Hexagonal BaCdCu from first principles

This crystal was built from BaAuCu (P-6m2) by replacing Au by Cd.

Method
r2SCAN: meta-GGA DFT (our DFT code), gave the structure
HSE06: hybrid DFT (our DFT code), relaxed for itself

Computing times, on virtual CPUs of a shared AMD EPYC server
Method | k-points | One run
r2SCAN (our DFT code) | 9×9×9 | 44 s on 1 CPU
r2SCAN+D3(BJ)-ATM (our DFT code) | 9×9×9 | 27 s on 1 CPU
HSE06 (our DFT code) | 7×7×7 | 73 s on 2 CPUs
One run is the wall time to compute the 3-atom cell from scratch, at fixed geometry with those k-points, plus any analysis of its bands, orbitals and charges, which differs between methods.

The plasma energy is the unscreened one, from the bands' slopes on the Fermi surface, which was sampled on a fine grid of its own, and not on the k-mesh. It is not the plasmon's energy, which is shifted by transitions between bands. Among metals that have been measured, Drude fits to optical data mostly come within 10% of such values for simple and noble metals. They are up to about 40% lower for transition metals and their compounds, and lower still for strongly correlated ones. The mean over directions is a root mean square. The resistivity is only the part that phonons cause in a perfect, ordered crystal, by the Boltzmann equation with harmonic phonons and no thermal expansion. ABINIT's is scaled to our DFT code's PBEsol plasma energy. In tests, half of 74 compounds measured 1.1 to 2 times r2SCAN's value, or 1.2 to 2.1 times PBEsol's, in part from their defects. A quarter measured more, carbides often several times as much, and a few about a third less than was computed. The mean over directions is the inverse of the mean conductivity, and is near a polycrystal's value. HSE06 tends to make a metal's bands too wide and its moments too large, so a GGA is often nearer to measurement.

Structure
The crystal is hexagonal (P-6m2). Its primitive cell in JSON:
{"lattice_angstrom": [[4.696, 0.0, 0.0], [-2.348, 4.0668, 0.0], [0.0, 0.0, 4.6236]], "species": ["Cu", "Ba", "Cd"], "fractional": [[0.3333, 0.6667, 0.5], [0.0, 0.0, 0.0], [0.6667, 0.3333, 0.5]]}

Stability
At 0 K, r2SCAN finds no imaginary vibration in a supercell of 81 atoms.

Properties
Property | Method and value
Formation energy (eV/atom) | r2SCAN gives −0.129, HSE06 gives −0.143
Volume per atom (Å³) | r2SCAN gives 29.43, HSE06 gives 30.63
Resistivity from phonons at 300 K (mean over directions), in μΩ cm | r2SCAN gives 25.2
Drude plasma energy (mean over directions), in eV | r2SCAN gives 4.69

It has no band gap in r2SCAN, and the states at the Fermi level are mainly Ba d, Ba s and Cd p. It has none in HSE06 either. VdW-DF2 in the program VASP disagrees on the formation energy, giving −0.360 eV/atom. LDA in the program Quantum ESPRESSO disagrees on the volume per atom, giving 26.42 Å³.